Relaxed structures: FeCoPtNi

In FeCoPtNi, every Pt atom was replaced by Mn or Pd. Each began in the structure of FeCoPtNi, and the atoms and the lattice relaxed within its symmetry.

FeCoMnNi (P4mm), spin-polarized, relaxed in PBE:
{"group": "P4mm", "cell": {"a": 2.886, "c": 5.714}, "sites": [["Co", "1b", 0.5, 0.5, 0.2416], ["Fe", "1a", 0, 0, 0.0043], ["Mn", "1a", 0, 0, 0.4989], ["Ni", "1b", 0.5, 0.5, 0.7552]]}

FeCoMnNi (P4mm), held on the lattice of FeCoPtNi, spin-polarized, relaxed in PBE:
{"group": "P4mm", "cell": {"a": 2.889, "c": 5.989}, "sites": [["Co", "1b", 0.5, 0.5, 0.2396], ["Fe", "1a", 0, 0, 0.0062], ["Mn", "1a", 0, 0, 0.4974], ["Ni", "1b", 0.5, 0.5, 0.7567]]}
